Ga2Al2GeO8 (Cm)

The starting structure is that of Ga4GeO8 (C2/m), with half of the Ga replaced by Al in one ordered arrangement.

VASP relaxed the cell in PBEsol, with PBE PAW potentials (O, Al, Ga_d, Ge_d), a 520 eV cutoff, Gaussian smearing of 0.02 eV. That geometry also served for the hybrid HSE06@PBE (GPAW). A copy was also relaxed with the machine-learned potential SevenNet-l3i5.

Computing times, on virtual CPUs of a shared server
Method | k-points | One run
PBEsol (VASP) | 9×9×9 | not given
HSE06@PBE (GPAW) | 5×5×5 | 46 min on 8 CPUs
SevenNet-l3i5 | n/a | 1.1 s on 1 CPU
One run is the wall time to compute the 13-atom cell from scratch, at fixed geometry with those k-points, plus any analysis of its bands, orbitals and charges, which differs between methods.

The crystal is monoclinic (Cm). Its primitive cell in POSCAR format:
Ga2Al2GeO8
1.0
0 -2.9687 0
-3.3995 1.4844 -4.9207
5.8977 1.4844 -4.921
O Al Ga Ge
8 2 2 1
Direct
0.8896 0.474 0.3053
0.108 0.524 0.692
0.4364 0.8065 0.0664
0.5606 0.2006 0.9205
0.6487 0.8258 0.4716
0.8348 0.8899 0.7798
0.1581 0.0983 0.2179
0.3582 0.1688 0.5476
0.5392 0.3641 0.7144
0.2415 0.8422 0.6407
0.4657 0.6484 0.283
0.7603 0.1548 0.3659
0.9988 0.0027 0.9949

Ge has 6 O at 1.84 to 1.95 Å.

At 0 K, SevenNet-l3i5 finds no imaginary vibration in a supercell of 26 atoms.

Property | Method and value
Band gap (eV) | PBEsol gives 2.99, HSE06@PBE gives 4.86
Formation energy (eV/atom) | PBEsol gives −2.365, SevenNet-l3i5 gives −2.245
Volume per atom (Å³) | PBEsol gives 10.45, SevenNet-l3i5 gives 10.76
Bulk modulus (GPa) | SevenNet-l3i5 gives 158
Harmonic-mean electron mass (m_e) | PBEsol gives 0.328

In PBEsol the gap is nearly direct; the valence edge is mainly O p.